Relaxed structures: TaVC

In TaVC, every V atom was replaced by Zr, Nb or Hf. Each began in the structure of TaVC, and the atoms and the lattice relaxed within its symmetry.

TaVC (P3m1), relaxed in revTPSS (VASP):
{"group": "P3m1", "cell": {"a": 3.003, "c": 4.713}, "sites": [["C", "1a", 0, 0, 0.0151], ["Ta", "1c", "2/3", "1/3", 0.7389], ["V", "1b", "1/3", "2/3", 0.246]]}

TaZrC (P3m1), relaxed in r2SCAN (VASP):
{"group": "P3m1", "cell": {"a": 3.202, "c": 5.179}, "sites": [["C", "1a", 0, 0, 0.9864], ["Ta", "1c", "2/3", "1/3", 0.7584], ["Zr", "1b", "1/3", "2/3", 0.2552]]}

TaZrC (P3m1), relaxed in PBEsol (VASP):
{"group": "P3m1", "cell": {"a": 3.172, "c": 5.146}, "sites": [["C", "1a", 0, 0, 0.9878], ["Ta", "1c", "2/3", "1/3", 0.758], ["Zr", "1b", "1/3", "2/3", 0.2542]]}

TaZrC (P3m1), relaxed in revTPSS (VASP):
{"group": "P3m1", "cell": {"a": 3.181, "c": 5.161}, "sites": [["C", "1a", 0, 0, 0.9877], ["Ta", "1c", "2/3", "1/3", 0.7573], ["Zr", "1b", "1/3", "2/3", 0.255]]}

TaNbC (P3m1), relaxed in revTPSS (VASP):
{"group": "P3m1", "cell": {"a": 3.116, "c": 4.958}, "sites": [["C", "1a", 0, 0, 0.9966], ["Nb", "1b", "1/3", "2/3", 0.2543], ["Ta", "1c", "2/3", "1/3", 0.7491]]}

TaHfC (P3m1), relaxed in r2SCAN (VASP):
{"group": "P3m1", "cell": {"a": 3.177, "c": 5.112}, "sites": [["C", "1a", 0, 0, 0.9914], ["Hf", "1b", "1/3", "2/3", 0.2546], ["Ta", "1c", "2/3", "1/3", 0.754]]}

TaHfC (P3m1), relaxed in revTPSS (VASP):
{"group": "P3m1", "cell": {"a": 3.158, "c": 5.098}, "sites": [["C", "1a", 0, 0, 0.9919], ["Hf", "1b", "1/3", "2/3", 0.255], ["Ta", "1c", "2/3", "1/3", 0.7532]]}

TaZrC (P3m1), held on the lattice of TaVC, relaxed in r2SCAN (VASP):
{"group": "P3m1", "cell": {"a": 3.014, "c": 4.727}, "sites": [["C", "1a", 0, 0, 0.9902], ["Ta", "1c", "2/3", "1/3", 0.743], ["Zr", "1b", "1/3", "2/3", 0.2668]]}

TaZrC (P3m1), held on the lattice of TaVC, relaxed in PBEsol (VASP):
{"group": "P3m1", "cell": {"a": 2.997, "c": 4.701}, "sites": [["C", "1a", 0, 0, 0.9908], ["Ta", "1c", "2/3", "1/3", 0.7428], ["Zr", "1b", "1/3", "2/3", 0.2664]]}

TaZrC (P3m1), held on the lattice of TaVC, relaxed in PBE (GPAW):
{"group": "P3m1", "cell": {"a": 3.03, "c": 4.745}, "sites": [["C", "1a", 0, 0, 0.9915], ["Ta", "1c", "2/3", "1/3", 0.7437], ["Zr", "1b", "1/3", "2/3", 0.2648]]}

TaZrC (P3m1), held on the lattice of TaVC, relaxed in revTPSS (VASP):
{"group": "P3m1", "cell": {"a": 3.003, "c": 4.712}, "sites": [["C", "1a", 0, 0, 0.9907], ["Ta", "1c", "2/3", "1/3", 0.7429], ["Zr", "1b", "1/3", "2/3", 0.2664]]}
